Relaxed structures: InGeGaTe3

Biaxial strain was applied to InGeGaTe3 in the (100) plane. Positive strain is tensile. Indices refer to the conventional cell of the ordered crystal (I4mm). The atoms and the rest of the lattice relaxed, so that the only stress is the imposed one.

InGeGaTe3 (I4mm), relaxed in PBEsol (our DFT code):
{"group": "I4mm", "cell": {"a": 4.174, "c": 18.484}, "sites": [["Ga", "2a", 0, 0, 0.6663], ["Ge", "2a", 0, 0, 0.3265], ["In", "2a", 0, 0, 0.9912], ["Te", "2a", 0, 0, 0.1754], ["Te", "2a", 0, 0, 0.509], ["Te", "2a", 0, 0, 0.8316]]}

InGeGaTe3 (I4mm), relaxed in LDA (VASP):
{"group": "I4mm", "cell": {"a": 4.15, "c": 18.19}, "sites": [["Ga", "2a", 0, 0, 0.6662], ["Ge", "2a", 0, 0, 0.3275], ["In", "2a", 0, 0, 0.9937], ["Te", "2a", 0, 0, 0.1739], ["Te", "2a", 0, 0, 0.5071], ["Te", "2a", 0, 0, 0.8314]]}

InGeGaTe3 (I4mm), relaxed in r2SCAN+SOC (our DFT code):
{"group": "I4mm", "cell": {"a": 4.209, "c": 19.123}, "sites": [["Ga", "2a", 0, 0, 0.6664], ["Ge", "2a", 0, 0, 0.3222], ["In", "2a", 0, 0, 0.9865], ["Te", "2a", 0, 0, 0.1783], ["Te", "2a", 0, 0, 0.5135], ["Te", "2a", 0, 0, 0.833]]}

InGeGaTe3 (I4mm), relaxed in SCAN+rVV10 (VASP):
{"group": "I4mm", "cell": {"a": 4.171, "c": 18.834}, "sites": [["Ga", "2a", 0, 0, 0.6655], ["Ge", "2a", 0, 0, 0.3239], ["In", "2a", 0, 0, 0.9883], ["Te", "2a", 0, 0, 0.1774], ["Te", "2a", 0, 0, 0.5119], ["Te", "2a", 0, 0, 0.833]]}

InGeGaTe3 (I4mm), relaxed in HSE06 (our DFT code):
{"group": "I4mm", "cell": {"a": 4.207, "c": 18.926}, "sites": [["Ga", "2a", 0, 0, 0.6674], ["Ge", "2a", 0, 0, 0.3232], ["In", "2a", 0, 0, 0.9868], ["Te", "2a", 0, 0, 0.1776], ["Te", "2a", 0, 0, 0.5124], ["Te", "2a", 0, 0, 0.8326]]}

InGeGaTe3 (I4mm), -1% biaxial strain in the (100) plane, relaxed in r2SCAN (our DFT code):
{"group": "Imm2", "cell": {"a": 4.164, "b": 4.236, "c": 18.927}, "sites": [["Ga", "2a", 0, 0, 0.3334], ["Ge", "2a", 0, 0, 0.6771], ["In", "2a", 0, 0, 0.0124], ["Te", "2a", 0, 0, 0.1673], ["Te", "2a", 0, 0, 0.4872], ["Te", "2a", 0, 0, 0.8225]]}

InGeGaTe3 (I4mm), -1% biaxial strain in the (100) plane, relaxed in PBEsol (our DFT code):
{"group": "Imm2", "cell": {"a": 4.132, "b": 4.213, "c": 18.302}, "sites": [["Ga", "2a", 0, 0, 0.3338], ["Ge", "2a", 0, 0, 0.6725], ["In", "2a", 0, 0, 0.0066], ["Te", "2a", 0, 0, 0.1686], ["Te", "2a", 0, 0, 0.4928], ["Te", "2a", 0, 0, 0.8258]]}

InGeGaTe3 (I4mm), -1% biaxial strain in the (100) plane, relaxed in r2SCAN+SOC (our DFT code):
{"group": "Imm2", "cell": {"a": 4.167, "b": 4.239, "c": 18.932}, "sites": [["Ga", "2a", 0, 0, 0.3335], ["Ge", "2a", 0, 0, 0.6771], ["In", "2a", 0, 0, 0.0124], ["Te", "2a", 0, 0, 0.1673], ["Te", "2a", 0, 0, 0.4873], ["Te", "2a", 0, 0, 0.8225]]}

InGeGaTe3 (I4mm), -1% biaxial strain in the (100) plane, relaxed in HSE06 (our DFT code):
{"group": "Imm2", "cell": {"a": 4.164, "b": 4.249, "c": 18.761}, "sites": [["Ga", "2a", 0, 0, 0.3329], ["Ge", "2a", 0, 0, 0.676], ["In", "2a", 0, 0, 0.0119], ["Te", "2a", 0, 0, 0.1675], ["Te", "2a", 0, 0, 0.4885], ["Te", "2a", 0, 0, 0.8231]]}

InGeGaTe3 (I4mm), -1% biaxial strain in the (100) plane, relaxed in LDA (CP2K):
{"group": "Imm2", "cell": {"a": 4.114, "b": 4.192, "c": 18.245}, "sites": [["Ga", "2b", 0, 0.5, 0.3343], ["Ge", "2b", 0, 0.5, 0.673], ["In", "2b", 0, 0.5, 0.0074], ["Te", "2b", 0, 0.5, 0.168], ["Te", "2b", 0, 0.5, 0.4919], ["Te", "2b", 0, 0.5, 0.8254]]}

InGeGaTe3 (I4mm), +1% biaxial strain in the (100) plane, relaxed in r2SCAN (our DFT code):
{"group": "Imm2", "cell": {"a": 4.176, "b": 4.248, "c": 19.309}, "sites": [["Ga", "2b", 0, 0.5, 0.6664], ["Ge", "2b", 0, 0.5, 0.3216], ["In", "2b", 0, 0.5, 0.9856], ["Te", "2b", 0, 0.5, 0.1788], ["Te", "2b", 0, 0.5, 0.5142], ["Te", "2b", 0, 0.5, 0.8334]]}

InGeGaTe3 (I4mm), +1% biaxial strain in the (100) plane, relaxed in PBEsol (our DFT code):
{"group": "Imm2", "cell": {"a": 4.138, "b": 4.216, "c": 18.672}, "sites": [["Ga", "2a", 0, 0, 0.6664], ["Ge", "2a", 0, 0, 0.3255], ["In", "2a", 0, 0, 0.9895], ["Te", "2a", 0, 0, 0.1764], ["Te", "2a", 0, 0, 0.5104], ["Te", "2a", 0, 0, 0.8318]]}

InGeGaTe3 (I4mm), +1% biaxial strain in the (100) plane, relaxed in r2SCAN+SOC (our DFT code):
{"group": "Imm2", "cell": {"a": 4.179, "b": 4.251, "c": 19.314}, "sites": [["Ga", "2b", 0, 0.5, 0.6661], ["Ge", "2b", 0, 0.5, 0.3216], ["In", "2b", 0, 0.5, 0.9856], ["Te", "2b", 0, 0.5, 0.1789], ["Te", "2b", 0, 0.5, 0.5142], ["Te", "2b", 0, 0.5, 0.8335]]}

InGeGaTe3 (I4mm), +1% biaxial strain in the (100) plane, relaxed in HSE06 (our DFT code):
{"group": "Imm2", "cell": {"a": 4.165, "b": 4.249, "c": 19.14}, "sites": [["Ga", "2a", 0, 0, 0.6675], ["Ge", "2a", 0, 0, 0.3225], ["In", "2a", 0, 0, 0.9852], ["Te", "2a", 0, 0, 0.1786], ["Te", "2a", 0, 0, 0.5133], ["Te", "2a", 0, 0, 0.8329]]}

InGeGaTe3 (I4mm), +1% biaxial strain in the (100) plane, relaxed in LDA (CP2K):
{"group": "Imm2", "cell": {"a": 4.121, "b": 4.197, "c": 18.614}, "sites": [["Ga", "2b", 0, 0.5, 0.6656], ["Ge", "2b", 0, 0.5, 0.3251], ["In", "2b", 0, 0.5, 0.9893], ["Te", "2b", 0, 0.5, 0.1765], ["Te", "2b", 0, 0.5, 0.5109], ["Te", "2b", 0, 0.5, 0.8326]]}

InGeGaTe3 (I4mm), +2% biaxial strain in the (100) plane, relaxed in r2SCAN (our DFT code):
{"group": "Imm2", "cell": {"a": 4.151, "b": 4.29, "c": 19.5}, "sites": [["Ga", "2a", 0, 0, 0.6659], ["Ge", "2a", 0, 0, 0.321], ["In", "2a", 0, 0, 0.9848], ["Te", "2a", 0, 0, 0.1795], ["Te", "2a", 0, 0, 0.5148], ["Te", "2a", 0, 0, 0.834]]}

InGeGaTe3 (I4mm), +2% biaxial strain in the (100) plane, relaxed in PBEsol (our DFT code):
{"group": "Imm2", "cell": {"a": 4.107, "b": 4.257, "c": 18.857}, "sites": [["Ga", "2a", 0, 0, 0.6665], ["Ge", "2a", 0, 0, 0.3246], ["In", "2a", 0, 0, 0.988], ["Te", "2a", 0, 0, 0.1772], ["Te", "2a", 0, 0, 0.5116], ["Te", "2a", 0, 0, 0.8321]]}

InGeGaTe3 (I4mm), +2% biaxial strain in the (100) plane, relaxed in LDA (VASP):
{"group": "Imm2", "cell": {"a": 4.078, "b": 4.23, "c": 18.612}, "sites": [["Ga", "2b", 0, 0.5, 0.6662], ["Ge", "2b", 0, 0.5, 0.3253], ["In", "2b", 0, 0.5, 0.9894], ["Te", "2b", 0, 0.5, 0.1763], ["Te", "2b", 0, 0.5, 0.5106], ["Te", "2b", 0, 0.5, 0.8321]]}

InGeGaTe3 (I4mm), +2% biaxial strain in the (100) plane, relaxed in r2SCAN+SOC (our DFT code):
{"group": "Imm2", "cell": {"a": 4.154, "b": 4.293, "c": 19.506}, "sites": [["Ga", "2a", 0, 0, 0.6659], ["Ge", "2a", 0, 0, 0.321], ["In", "2a", 0, 0, 0.9848], ["Te", "2a", 0, 0, 0.1796], ["Te", "2a", 0, 0, 0.5147], ["Te", "2a", 0, 0, 0.834]]}

InGeGaTe3 (I4mm), +2% biaxial strain in the (100) plane, relaxed in SCAN+rVV10 (VASP):
{"group": "Imm2", "cell": {"a": 4.112, "b": 4.254, "c": 19.193}, "sites": [["Ga", "2a", 0, 0, 0.6669], ["Ge", "2a", 0, 0, 0.3223], ["In", "2a", 0, 0, 0.9855], ["Te", "2a", 0, 0, 0.1784], ["Te", "2a", 0, 0, 0.5135], ["Te", "2a", 0, 0, 0.8333]]}

InGeGaTe3 (I4mm), +2% biaxial strain in the (100) plane, relaxed in HSE06 (our DFT code):
{"group": "Imm2", "cell": {"a": 4.136, "b": 4.291, "c": 19.329}, "sites": [["Ga", "2b", 0, 0.5, 0.6675], ["Ge", "2b", 0, 0.5, 0.322], ["In", "2b", 0, 0.5, 0.984], ["Te", "2b", 0, 0.5, 0.1796], ["Te", "2b", 0, 0.5, 0.5138], ["Te", "2b", 0, 0.5, 0.8332]]}

InGeGaTe3 (I4mm), +2% biaxial strain in the (100) plane, other dimensions held, relaxed in r2SCAN (our DFT code):
{"group": "Imm2", "cell": {"a": 4.206, "b": 4.29, "c": 19.5}, "sites": [["Ga", "2b", 0, 0.5, 0.6656], ["Ge", "2b", 0, 0.5, 0.3212], ["In", "2b", 0, 0.5, 0.9851], ["Te", "2b", 0, 0.5, 0.1796], ["Te", "2b", 0, 0.5, 0.5145], ["Te", "2b", 0, 0.5, 0.8341]]}

InGeGaTe3 (I4mm), +2% biaxial strain in the (100) plane, other dimensions held, relaxed in PBEsol (our DFT code):
{"group": "Imm2", "cell": {"a": 4.174, "b": 4.257, "c": 18.857}, "sites": [["Ga", "2b", 0, 0.5, 0.6664], ["Ge", "2b", 0, 0.5, 0.3246], ["In", "2b", 0, 0.5, 0.9886], ["Te", "2b", 0, 0.5, 0.1771], ["Te", "2b", 0, 0.5, 0.5112], ["Te", "2b", 0, 0.5, 0.8321]]}

InGeGaTe3 (I4mm), +2% biaxial strain in the (100) plane, other dimensions held, relaxed in r2SCAN+SOC (our DFT code):
{"group": "Imm2", "cell": {"a": 4.209, "b": 4.293, "c": 19.506}, "sites": [["Ga", "2b", 0, 0.5, 0.6655], ["Ge", "2b", 0, 0.5, 0.3211], ["In", "2b", 0, 0.5, 0.9852], ["Te", "2b", 0, 0.5, 0.1797], ["Te", "2b", 0, 0.5, 0.5144], ["Te", "2b", 0, 0.5, 0.8341]]}

InGeGaTe3 (I4mm), +2% biaxial strain in the (100) plane, other dimensions held, relaxed in HSE06 (our DFT code):
{"group": "Imm2", "cell": {"a": 4.207, "b": 4.291, "c": 19.329}, "sites": [["Ga", "2a", 0, 0, 0.6675], ["Ge", "2a", 0, 0, 0.3219], ["In", "2a", 0, 0, 0.9843], ["Te", "2a", 0, 0, 0.1795], ["Te", "2a", 0, 0, 0.5135], ["Te", "2a", 0, 0, 0.8332]]}

InGeGaTe3 (I4mm), +2% biaxial strain in the (100) plane, other dimensions held, relaxed in LDA (CP2K):
{"group": "Imm2", "cell": {"a": 4.155, "b": 4.239, "c": 18.798}, "sites": [["Ga", "2a", 0, 0, 0.6655], ["Ge", "2a", 0, 0, 0.3244], ["In", "2a", 0, 0, 0.9886], ["Te", "2a", 0, 0, 0.1773], ["Te", "2a", 0, 0, 0.5114], ["Te", "2a", 0, 0, 0.8329]]}
